Li2MgHfSe4 (P2/m)

Li2MgHfSe4 was built from Li2MgZrSe4 (P2/m) by replacing Zr by Hf.

Method
r2SCAN: meta-GGA DFT (our DFT code), gave the structure
HSE06: hybrid DFT (VASP), relaxed for itself
PBEsol: plane-wave DFT (our DFT code), relaxed for itself
PET-OMAD-S+D3(BJ): machine-learned potential, relaxed for itself

Computing times, on virtual CPUs of a shared Intel Xeon server
Method | k-points | One run
r2SCAN (our DFT code) | 4×7×4 | 1.9 min on 1 CPU
r2SCAN (GPAW) | 4×7×4 | not given
PBEsol (our DFT code) | 4×7×4 | 75 s on 1 CPU
r2SCAN+rVV10 (VASP) | 4×7×4 | not given
SCAN0 (VASP) | 2×4×2 | not given
HSE06 (VASP) | 3×4×3 | not given
PET-OMAD-S+D3(BJ) | n/a | under 1 s on 1 CPU
One run is the wall time to compute the 8-atom cell from scratch, at fixed geometry with those k-points, plus any analysis of its bands, orbitals and charges, which differs between methods. Semilocal runs correct the energies, forces and stresses of HSE06 (VASP) for a coarse k-mesh, and a single run's time leaves them out.

The HSE06 k-mesh is coarse, which can put its gap about 0.05 eV off.

Properties
Property | r2SCAN | HSE06 | PBEsol | PET-OMAD-S+D3(BJ)
Band gap (eV) | 1.11 | 1.51 | 0.63 | n/a
Formation energy (eV/atom) | −1.498 | −1.461 | −1.299 | −1.333
Volume per atom (Å³) | 20.50 | 20.25 | 19.86 | 18.80
Bulk modulus (GPa) | n/a | n/a | 48 | 51
Harmonic-mean electron mass (m_e) | n/a | 0.417 | n/a | n/a
Harmonic-mean hole mass (m_e) | 0.43 | 0.41 | 0.40 | n/a

In r2SCAN the gap is direct; the valence edge is mainly Se p; the conduction edge is mainly Hf d. SCAN0 typically makes a semiconductor's gap 0.7 eV too wide. The hybrid SCAN0 in the program VASP disagrees on the band gap, giving 2.43 eV.

Stability
At 0 K, r2SCAN finds no imaginary vibration at the zone centre.

Structure
The crystal is monoclinic, P2/m (No. 10), with a = 6.669 Å, b = 3.848 Å, c = 6.751 Å, β = 108.8°. Its sites are Li 1a (0, 0, 0), 1e (1/2, 1/2, 0); Mg 1f (0, 1/2, 1/2); Se 2m (0.251, 0, 0.738), 2n (0.260, 1/2, 0.257); Hf 1g (1/2, 0, 1/2). Li has 6 Se at 2.72 to 2.80 Å; Hf has 6 Se at 2.66 to 2.69 Å; Mg has 6 Se at 2.71 to 2.74 Å.